NaCu2LaSb2 (P-3m1)

This crystal was modelled from NaLi2LaP2 (P-3m1) by replacing Li by Cu, then replacing P by Sb.

How was it computed?
The geometry is from r2SCAN (VASP, 500 eV cutoff) under symmetry constraints. Values from PBEsol (VASP) and the machine-learned potential PET-OMAD-S follow a separate relaxation.

Computing times, on virtual CPUs of a shared AMD EPYC server
Method | k-points | One run
r2SCAN (VASP) | 12×12×5 | not given
r2SCAN (GPAW) | 12×12×5 | 3.9 min on 8 CPUs
PBEsol (VASP) | 12×12×5 | not given
revTPSS (VASP) | 12×12×5 | not given
TM (VASP) | 12×12×5 | not given
HSE06 (VASP) | 10×10×4 | not given
PET-OMAD-S | n/a | under 1 s on 1 CPU
One run is the wall time to compute the 6-atom cell from scratch, at fixed geometry with those k-points, plus any analysis of its bands, orbitals and charges, which differs between methods. HSE06 (VASP) takes its exact exchange from every second k-point along each axis.

The density of states is a broadened average over interpolated bands, and can be 20% or more from the value at the Fermi level itself.

Where are the atoms?
data_NaCu2LaSb2
_symmetry_space_group_name_H-M 'P-3m1'
_symmetry_Int_Tables_number 164
_cell_length_a 4.467
_cell_length_b 4.467
_cell_length_c 8.355
_cell_angle_alpha 90
_cell_angle_beta 90
_cell_angle_gamma 120
loop_
_atom_site_label
_atom_site_fract_x
_atom_site_fract_y
_atom_site_fract_z
Cu1 0.3333 0.6667 0.2485
Na1 0 0 0
Sb1 0.6667 0.3333 0.2517
La1 0 0 0.5

What does the calculation predict?
Method | Formation energy (eV/atom) | Volume per atom (Å³) | Bulk modulus (GPa) | Density of states at E_F (states/eV per atom)
r2SCAN | −0.670 | 24.06 | n/a | 0.11
PBEsol | −0.542 | 23.15 | n/a | 0.13
PET-OMAD-S | −0.543 | 23.11 | 39 | n/a

It has no band gap in r2SCAN. It has none in HSE06 either.

What is known of its stability?
At 0 K, PET-OMAD-S finds no imaginary vibration in a supercell of 24 atoms.